Relaxed structures: FeMnAl2

One point defect at a time was put into FeMnAl2: Fe vacancy; Al-on-Mn antisite; Fe-on-Mn antisite. The perfect cell has 32 atoms. Its lattice was held, and the atoms relaxed.

FeMnAl2 (P4/mmm), spin-polarized, relaxed in r2SCAN:
{"group": "P4/mmm", "cell": {"a": 2.889, "c": 5.967}, "sites": [["Al", "2g", 0, 0, 0.2669], ["Fe", "1d", 0.5, 0.5, 0.5], ["Mn", "1c", 0.5, 0.5, 0]]}

FeMnAl2 (P4/mmm), spin-polarized, relaxed in r2SCAN+rVV10 (doubtful: it relaxed to a cell whose proportions differ from the given one's by over 8%):
{"group": "P4/mmm", "cell": {"a": 3.054, "c": 5.667}, "sites": [["Al", "2g", 0, 0, 0.2625], ["Fe", "1d", 0.5, 0.5, 0.5], ["Mn", "1c", 0.5, 0.5, 0]]}

A neutral Fe vacancy in FeMnAl2 (P4/mmm), 32-atom cell, spin-polarized, relaxed in r2SCAN (doubtful):
{"group": "I4/mmm", "cell": {"a": 8.172, "c": 11.934}, "sites": [["Al", "16n", 0, 0.2497, 0.1134], ["Al", "16n", 0, 0.2609, 0.3842], ["Fe", "2b", 0, 0, 0.5], ["Fe", "4c", 0, 0.5, 0], ["Fe", "8h", 0.2454, 0.2454, 0.5], ["Mn", "4d", 0, 0.5, 0.25], ["Mn", "4e", 0, 0, 0.2594], ["Mn", "8f", 0.25, 0.25, 0.25]]}

A neutral Fe vacancy in FeMnAl2 (P4/mmm), 32-atom cell, spin-polarized, relaxed in PBEsol:
{"group": "I4/mmm", "cell": {"a": 8.064, "c": 11.836}, "sites": [["Al", "16n", 0, 0.2461, 0.1147], ["Al", "16n", 0, 0.2538, 0.3828], ["Fe", "2b", 0, 0, 0.5], ["Fe", "4c", 0, 0.5, 0], ["Fe", "8h", 0.2462, 0.2462, 0.5], ["Mn", "4d", 0, 0.5, 0.25], ["Mn", "4e", 0, 0, 0.2561], ["Mn", "8f", 0.25, 0.25, 0.25]]}

A neutral Fe vacancy in FeMnAl2 (P4/mmm), 32-atom cell, spin-polarized, relaxed in r2SCAN+rVV10 (doubtful):
{"group": "I4/mmm", "cell": {"a": 8.639, "c": 11.334}, "sites": [["Al", "16n", 0, 0.2399, 0.1177], ["Al", "16n", 0, 0.2493, 0.3824], ["Fe", "2b", 0, 0, 0.5], ["Fe", "4c", 0, 0.5, 0], ["Fe", "8h", 0.2495, 0.2495, 0], ["Mn", "4d", 0, 0.5, 0.25], ["Mn", "4e", 0, 0, 0.2615], ["Mn", "8f", 0.25, 0.25, 0.25]]}

A neutral Al-on-Mn antisite in FeMnAl2 (P4/mmm), 32-atom cell, spin-polarized, relaxed in r2SCAN (doubtful):
{"group": "I4/mmm", "cell": {"a": 8.172, "c": 11.934}, "sites": [["Al", "2a", 0, 0, 0], ["Al", "16n", 0, 0.2595, 0.3667], ["Al", "16n", 0, 0.2607, 0.1381], ["Fe", "4d", 0, 0.5, 0.25], ["Fe", "4e", 0, 0, 0.2548], ["Fe", "8f", 0.25, 0.25, 0.25], ["Mn", "2b", 0, 0, 0.5], ["Mn", "4c", 0, 0.5, 0], ["Mn", "8h", 0.246, 0.246, 0]]}

A neutral Al-on-Mn antisite in FeMnAl2 (P4/mmm), 32-atom cell, spin-polarized, relaxed in PBEsol:
{"group": "I4/mmm", "cell": {"a": 8.064, "c": 11.836}, "sites": [["Al", "2a", 0, 0, 0], ["Al", "16n", 0, 0.249, 0.3655], ["Al", "16n", 0, 0.2591, 0.1367], ["Fe", "4d", 0, 0.5, 0.25], ["Fe", "4e", 0, 0, 0.244], ["Fe", "8f", 0.25, 0.25, 0.25], ["Mn", "2b", 0, 0, 0.5], ["Mn", "4c", 0, 0.5, 0], ["Mn", "8h", 0.2492, 0.2492, 0.5]]}

A neutral Fe-on-Mn antisite in FeMnAl2 (P4/mmm), 32-atom cell, spin-polarized, relaxed in r2SCAN (doubtful):
{"group": "I4/mmm", "cell": {"a": 8.172, "c": 11.934}, "sites": [["Al", "16n", 0, 0.2399, 0.1335], ["Al", "16n", 0, 0.2412, 0.3651], ["Fe", "2a", 0, 0, 0], ["Fe", "4d", 0, 0.5, 0.25], ["Fe", "4e", 0, 0, 0.2497], ["Fe", "8f", 0.25, 0.25, 0.25], ["Mn", "2b", 0, 0, 0.5], ["Mn", "4c", 0, 0.5, 0], ["Mn", "8h", 0.2486, 0.2486, 0.5]]}

A neutral Fe-on-Mn antisite in FeMnAl2 (P4/mmm), 32-atom cell, spin-polarized, relaxed in PBEsol:
{"group": "I4/mmm", "cell": {"a": 8.064, "c": 11.836}, "sites": [["Al", "16n", 0, 0.2475, 0.1338], ["Al", "16n", 0, 0.2507, 0.3657], ["Fe", "2a", 0, 0, 0], ["Fe", "4d", 0, 0.5, 0.25], ["Fe", "4e", 0, 0, 0.2521], ["Fe", "8f", 0.25, 0.25, 0.25], ["Mn", "2b", 0, 0, 0.5], ["Mn", "4c", 0, 0.5, 0], ["Mn", "8h", 0.2499, 0.2499, 0]]}

A neutral Fe-on-Mn antisite in FeMnAl2 (P4/mmm), 32-atom cell, spin-polarized, relaxed in r2SCAN+rVV10 (doubtful):
{"group": "I4/mmm", "cell": {"a": 8.639, "c": 11.334}, "sites": [["Al", "16n", 0, 0.2346, 0.1314], ["Al", "16n", 0, 0.2451, 0.3682], ["Fe", "2a", 0, 0, 0], ["Fe", "4d", 0, 0.5, 0.25], ["Fe", "4e", 0, 0, 0.2569], ["Fe", "8f", 0.25, 0.25, 0.25], ["Mn", "2b", 0, 0, 0.5], ["Mn", "4c", 0, 0.5, 0], ["Mn", "8h", 0.2487, 0.2487, 0]]}
